Relaxed structures: TiPt3Si4

In TiPt3Si4, one Si atom in 16 (site 2 of 4) was replaced by Zn, Ga or Ge. All runs used one cell of 32 atoms, in which the atoms and the lattice relaxed.

Zn substituting for Si (site 2 of 4) in TiPt3Si4 (Pm), 1 in 16, relaxed in r2SCAN:
32
Lattice="-5.5347 0 -6.1487 5.5984 0 -6.2061 5.5666 -7.1368 -0.0287" pbc="T T T"
Ti 2.796 -5.353 -10.465
Ti 2.803 -1.801 -10.505
Si 0.955 -3.578 -9.715
Si 0.964 -0.008 -9.682
Si 4.642 -1.794 -8.769
Si 4.653 -5.353 -8.721
Si -0.925 -1.774 -8.741
Pt 2.827 -7.126 -8.193
Pt 2.827 -3.579 -8.193
Pt 2.878 -0.085 -8.243
Pt 0.092 -3.562 -7.366
Pt 5.622 -3.522 -7.398
Pt 0.055 -0.047 -7.37
Si 1.887 -5.353 -6.654
Zn 7.411 -5.353 -6.746
Si 1.896 -1.77 -6.675
Si -3.671 -1.798 -6.646
Si 9.356 -7.107 -5.865
Si 3.79 -7.129 -5.808
Si -1.777 -3.598 -5.808
Si 3.79 -3.576 -5.808
Pt 0.044 -1.784 -4.866
Pt 5.611 -1.784 -4.895
Pt 0.059 -5.353 -4.844
Pt 5.545 -5.353 -4.839
Ti 2.76 -5.353 -4.293
Ti 2.771 -1.767 -4.327
Si 6.489 -7.128 -3.566
Si 0.932 -3.56 -3.505
Si 4.56 -5.353 -2.528
Pt 2.846 -3.484 -2.066
Pt 0.061 -0.006 -1.188

Zn substituting for Si (site 2 of 4) in TiPt3Si4 (Pm), 1 in 16, relaxed in PBE:
32
Lattice="-5.586 0 -6.1851 5.6384 0 -6.2322 5.6122 -7.163 -0.0235" pbc="T T T"
Ti 2.807 -5.372 -10.508
Ti 2.808 -1.809 -10.546
Si 0.964 -3.593 -9.779
Si 0.972 -0.008 -9.74
Si 4.679 -5.372 -8.759
Si -0.944 -1.781 -8.792
Si 4.668 -1.801 -8.816
Pt 2.899 -0.088 -8.284
Pt 2.845 -7.152 -8.234
Pt 2.845 -3.593 -8.234
Pt 0.09 -3.573 -7.404
Pt 5.659 -3.529 -7.429
Pt 0.046 -0.052 -7.406
Zn 7.466 -5.372 -6.771
Si 1.896 -5.372 -6.679
Si -3.707 -1.804 -6.68
Si 1.905 -1.777 -6.703
Si 9.436 -7.137 -5.871
Si 3.812 -7.156 -5.82
Si -1.788 -3.608 -5.824
Si 3.812 -3.588 -5.82
Pt 0.046 -5.372 -4.877
Pt 5.571 -5.372 -4.869
Pt 0.032 -1.791 -4.901
Pt 5.644 -1.79 -4.924
Ti 2.772 -5.372 -4.298
Ti 2.782 -1.772 -4.337
Si 6.55 -7.151 -3.594
Si 0.945 -3.573 -3.532
Si 4.597 -5.372 -2.537
Pt 2.873 -3.493 -2.075
Pt 0.064 -0.008 -1.195

Ga substituting for Si (site 2 of 4) in TiPt3Si4 (Pm), 1 in 16, relaxed in r2SCAN:
32
Lattice="-5.5338 0 -6.1777 5.5737 0 -6.2137 5.5538 -7.1446 -0.018" pbc="T T T"
Ti 2.788 -5.358 -10.484
Ti 2.777 -1.8 -10.527
Si 0.943 -3.582 -9.741
Si 0.943 -0.008 -9.732
Si 4.61 -5.358 -8.75
Si -0.943 -1.792 -8.761
Si 4.611 -1.78 -8.779
Pt 2.831 -0.081 -8.25
Pt 2.808 -3.565 -8.207
Pt -2.745 -0.008 -8.189
Pt 0.071 -3.582 -7.395
Pt 5.594 -3.541 -7.427
Pt 0.04 -0.031 -7.409
Si 1.88 -5.358 -6.669
Ga 7.405 -5.358 -6.714
Si -3.678 -1.794 -6.66
Si 1.875 -1.778 -6.678
Si 3.766 -7.142 -5.823
Si 9.338 -7.136 -5.849
Si -1.77 -3.581 -5.813
Si 3.766 -3.575 -5.823
Pt 0.042 -5.358 -4.868
Pt 0.03 -1.781 -4.881
Pt 5.584 -1.791 -4.899
Pt 5.536 -5.358 -4.848
Ti 2.751 -5.358 -4.305
Ti 2.757 -1.772 -4.331
Si 6.477 -7.135 -3.563
Si 0.923 -3.564 -3.536
Si 4.537 -5.358 -2.543
Pt 2.812 -3.491 -2.055
Pt 5.605 -7.135 -1.217

Ga substituting for Si (site 2 of 4) in TiPt3Si4 (Pm), 1 in 16, relaxed in PBE:
32
Lattice="-5.5854 0 -6.2158 5.6126 0 -6.2403 5.599 -7.1681 -0.0122" pbc="T T T"
Ti 2.781 -1.809 -10.57
Ti 2.795 -5.376 -10.523
Si 0.95 -3.596 -9.806
Si 0.949 -0.01 -9.793
Si 4.638 -5.376 -8.79
Si -0.96 -1.799 -8.816
Si 4.639 -1.785 -8.828
Pt 2.849 -0.085 -8.294
Pt 2.825 -3.579 -8.247
Pt -2.774 -0.005 -8.235
Pt 5.63 -3.546 -7.458
Pt 0.066 -3.592 -7.432
Pt 0.031 -0.038 -7.445
Si 1.891 -5.376 -6.697
Ga 7.461 -5.376 -6.738
Si -3.713 -1.799 -6.695
Si 1.886 -1.785 -6.707
Si 9.414 -7.16 -5.856
Si 3.788 -7.166 -5.836
Si -1.784 -3.592 -5.831
Si 3.788 -3.586 -5.836
Pt 0.029 -5.376 -4.903
Pt 5.562 -5.376 -4.878
Pt 0.018 -1.786 -4.92
Pt 5.617 -1.798 -4.932
Ti 2.76 -5.376 -4.312
Ti 2.768 -1.775 -4.342
Si 6.536 -7.157 -3.59
Si 0.935 -3.574 -3.565
Si 4.57 -5.376 -2.552
Pt 2.836 -3.499 -2.066
Pt 5.652 -7.16 -1.217

Ge substituting for Si (site 2 of 4) in TiPt3Si4 (Pm), 1 in 16, relaxed in r2SCAN:
32
Lattice="-5.5263 0 -6.187 5.5605 0 -6.2177 5.5434 -7.1587 -0.0154" pbc="T T T"
Ti 2.779 -5.369 -10.509
Ti 2.759 -1.8 -10.529
Si 0.942 -3.588 -9.751
Si 0.942 -0.006 -9.76
Si 4.585 -5.369 -8.766
Si -0.963 -1.802 -8.769
Si 4.581 -1.778 -8.784
Pt 2.8 -3.58 -8.215
Pt 2.816 -0.054 -8.243
Pt -2.743 0 -8.199
Pt 0.064 -3.588 -7.411
Pt 5.583 -3.545 -7.448
Pt 0.04 -0.035 -7.432
Si 1.874 -5.369 -6.674
Ge 7.402 -5.369 -6.686
Si -3.674 -1.79 -6.667
Si 1.87 -1.789 -6.682
Si -1.746 -3.557 -5.8
Si 3.755 -3.577 -5.83
Si -1.788 -0.003 -5.815
Si 3.797 -0.022 -5.815
Pt 0.03 -5.369 -4.88
Pt 0.024 -1.782 -4.884
Pt 5.567 -1.798 -4.899
Pt 5.52 -5.369 -4.848
Ti 2.751 -5.369 -4.318
Ti 2.742 -1.78 -4.327
Si 6.468 -7.15 -3.564
Si 0.925 -3.573 -3.558
Si 4.534 -5.369 -2.549
Pt 2.799 -3.525 -2.04
Pt 5.59 -7.15 -1.224

Ge substituting for Si (site 2 of 4) in TiPt3Si4 (Pm), 1 in 16, relaxed in PBE:
32
Lattice="-5.5794 0 -6.2252 5.5994 0 -6.2432 5.5894 -7.1781 -0.009" pbc="T T T"
Ti 2.763 -1.808 -10.57
Ti 2.786 -5.384 -10.546
Si 0.947 -3.601 -9.813
Si 0.946 -0.007 -9.82
Si 4.613 -5.384 -8.808
Si -0.978 -1.807 -8.82
Si 4.612 -1.782 -8.829
Pt 2.817 -3.587 -8.254
Pt 2.832 -0.061 -8.286
Pt -2.773 -0.002 -8.245
Pt 5.62 -3.554 -7.474
Pt 0.03 -0.035 -7.465
Pt 0.057 -3.598 -7.446
Si 1.886 -5.384 -6.702
Ge 7.463 -5.384 -6.708
Si -3.709 -1.795 -6.701
Si 1.88 -1.794 -6.71
Si -1.764 -3.568 -5.818
Si 3.777 -3.586 -5.844
Si -1.813 -0.003 -5.835
Si 3.825 -0.021 -5.827
Pt 0.018 -5.384 -4.919
Pt 5.546 -5.384 -4.881
Pt 0.01 -1.785 -4.924
Pt 5.599 -1.804 -4.933
Ti 2.76 -5.384 -4.326
Ti 2.753 -1.781 -4.336
Si 6.526 -7.166 -3.588
Si 0.936 -3.582 -3.586
Si 4.565 -5.384 -2.56
Pt 2.822 -3.528 -2.051
Pt 5.636 -7.169 -1.221
